Relaxed structures: BaCaCdSb2

In BaCaCdSb2, one Cd atom in 6 was replaced by Ag or Hg. All runs used one cell of 30 atoms, in which the atoms and the lattice relaxed.

Ag substituting for Cd in BaCaCdSb2 (Cmc21), 1 in 6, relaxed in r2SCAN:
30
Lattice="-4.7434 -0.0035 7.4752 7.1163 9.3744 -0.0036 -7.1151 9.3734 -0.0045" pbc="T T T"
Ba -2.368 5.646 0.007
Sb 0.001 3.075 0.132
Sb -4.739 8.265 0.13
Sb 0.003 8.271 0.108
Sb 4.738 8.275 0.143
Sb -2.37 12.456 0.122
Sb 2.372 12.463 0.106
Cd -4.739 11.112 0.978
Cd 0.01 11.129 0.99
Cd 4.733 11.106 0.982
Ca -7.125 9.008 2.219
Ca -2.331 8.98 2.243
Ca 2.344 8.976 2.245
Ba -4.736 3.727 3.724
Ba 0.002 3.75 3.742
Ba -2.381 13.101 3.727
Sb -2.377 1.109 3.887
Sb -7.117 6.289 3.871
Sb -2.332 6.302 3.897
Sb -4.739 10.473 3.864
Sb 0.003 10.494 3.862
Sb -4.781 15.679 3.903
Cd -4.727 7.61 4.694
Cd -2.387 16.988 4.705
Ag -0.001 7.681 4.772
Ca -2.331 9.698 5.938
Ca 2.33 9.697 5.941
Ca -7.113 9.736 5.957
Ba -2.351 5.661 7.449
Ba -4.765 15.041 7.44

Ag substituting for Cd in BaCaCdSb2 (Cmc21), 1 in 6, relaxed in PBEsol:
30
Lattice="-4.7276 -0.0058 7.327 7.0922 9.1479 -0.0068 -7.0912 9.1471 -0.0073" pbc="T T T"
Sb 0.001 3 0.109
Sb 0.002 8.032 0.139
Sb -2.361 12.151 0.105
Sb 2.363 12.157 0.084
Sb -4.723 8.029 0.16
Sb 4.723 8.037 0.165
Cd -4.725 10.854 0.959
Cd 0.008 10.866 0.97
Cd 4.719 10.853 0.963
Ca -7.101 8.835 2.166
Ca -2.331 8.816 2.185
Ca 2.344 8.812 2.185
Ba -4.716 3.658 3.632
Ba 0.002 3.679 3.648
Ba -2.378 12.805 3.633
Sb -2.367 1.119 3.846
Sb -7.094 6.133 3.775
Sb -2.315 6.162 3.811
Sb -4.726 10.257 3.823
Sb 0.003 10.266 3.821
Sb -4.773 15.313 3.811
Cd -4.713 7.41 4.596
Cd -2.377 16.562 4.602
Ag -0.001 7.482 4.681
Ca -7.09 9.449 5.829
Ca -2.328 9.411 5.81
Ca 2.327 9.411 5.813
Ba -7.089 5.486 7.312
Ba -2.344 5.502 7.29
Ba -4.748 14.655 7.278

Hg substituting for Cd in BaCaCdSb2 (Cmc21), 1 in 6, relaxed in r2SCAN:
30
Lattice="-4.7482 -0.0028 7.4776 7.1225 9.4175 -0.0035 -7.1226 9.4176 -0.0038" pbc="T T T"
Sb 0.002 3.125 0.124
Sb -4.746 8.325 0.122
Sb 0.002 8.326 0.117
Sb 2.373 12.55 0.116
Sb -2.376 12.552 0.121
Sb 4.744 8.328 0.178
Cd -4.745 11.189 0.981
Cd 0.001 11.196 0.975
Cd 4.745 11.202 0.992
Ca -7.104 9.021 2.247
Ca -2.358 9.012 2.244
Ca 2.34 9.012 2.254
Ba -4.749 3.716 3.722
Ba 0.001 3.731 3.722
Ba -2.375 13.138 3.721
Sb -2.379 1.088 3.865
Sb -7.12 6.288 3.858
Sb -2.377 6.288 3.852
Sb -4.74 10.513 3.866
Sb -0.004 10.525 3.861
Sb -4.747 15.706 3.855
Cd -4.748 7.649 4.719
Cd -2.371 17.063 4.718
Hg -0.002 7.607 4.799
Ca -7.123 9.824 5.979
Ca -2.348 9.803 5.975
Ca 2.348 9.798 5.976
Ba -7.12 5.69 7.45
Ba -2.373 5.693 7.443
Ba -4.752 15.113 7.451

Hg substituting for Cd in BaCaCdSb2 (Cmc21), 1 in 6, relaxed in PBEsol:
30
Lattice="-4.7057 -0.0025 7.3405 7.0586 9.2463 -0.0032 -7.0588 9.2464 -0.0033" pbc="T T T"
Sb 0.003 3.083 0.108
Sb -4.704 8.152 0.149
Sb 0.001 8.152 0.143
Sb -2.354 12.337 0.104
Sb 2.351 12.336 0.1
Sb 4.702 8.154 0.205
Cd -4.702 10.992 0.964
Cd 0 10.996 0.956
Cd 4.702 11.004 0.971
Ca -7.041 8.881 2.212
Ca -2.34 8.872 2.208
Ca 2.322 8.873 2.218
Ba -4.704 3.658 3.635
Ba 0.001 3.669 3.637
Ba -2.355 12.908 3.634
Sb -2.358 1.089 3.824
Sb -7.057 6.158 3.771
Sb -2.354 6.159 3.766
Sb -4.698 10.343 3.826
Sb -0.004 10.354 3.821
Sb -4.706 15.406 3.769
Cd -4.705 7.501 4.63
Cd -2.351 16.743 4.63
Hg -0.002 7.476 4.702
Ca -7.059 9.619 5.875
Ca -2.331 9.604 5.874
Ca 2.331 9.599 5.874
Ba -7.056 5.579 7.296
Ba -2.351 5.583 7.289
Ba -4.71 14.832 7.296
